Pb2Si4C5Ge (P3m1)

Pb2Si4C5Ge was modelled from Sn2Si4C5Ge (P3m1; itself made from SiC by substitution) by replacing Sn by Pb.

How was it computed?
Structure relaxed by rev-vdW-DF2 in the program VASP.

Computing times, on virtual CPUs of a shared server
Method | k-points | One run
rev-vdW-DF2 (VASP) | 11×11×2 | 3.3 min on 4 CPUs
r2SCAN (VASP) | 11×11×2 | 6.8 min on 4 CPUs
One run is the wall time to compute the 12-atom cell from scratch, at fixed geometry with those k-points, plus any analysis of its bands, orbitals and charges, which differs between methods.

A machine-learned potential finds that this structure, once disturbed, distorts and gains at least 12 meV per atom. The density of states is a broadened average over interpolated bands, and can be 20% or more from the value at the Fermi level itself. The formation energy's elemental references include diamond-cubic C.

What does the calculation predict?
Property | rev-vdW-DF2
Formation energy (eV/atom) | 0.347
Volume per atom (Å³) | 14.54
Density of states within 0.4 eV of E_F (states/eV per atom) | 0.15

It has no band gap in rev-vdW-DF2.

What is known of its stability?
In rev-vdW-DF2 it is unstable against its elements.

Where are the atoms?
The crystal is trigonal (P3m1). Its primitive cell in POSCAR format:
Pb2Si4C5Ge
1.0
-1.5954 -2.7633 0
3.1908 0 0
0 0 19.787
C Si Ge Pb
5 4 1 2
Direct
0.3333 0.6667 0.3058
0.6667 0.3333 0.1843
0.3333 0.6667 0.6059
0.6667 0.3333 0.4807
0.6667 0.3333 0.7337
0.3333 0.6667 0.2099
0.3333 0.6667 0.51
0.6667 0.3333 0.6379
0.3333 0.6667 0.7658
0.3333 0.6667 0.8917
0.6667 0.3333 0.3634
0.6667 0.3333 0.0606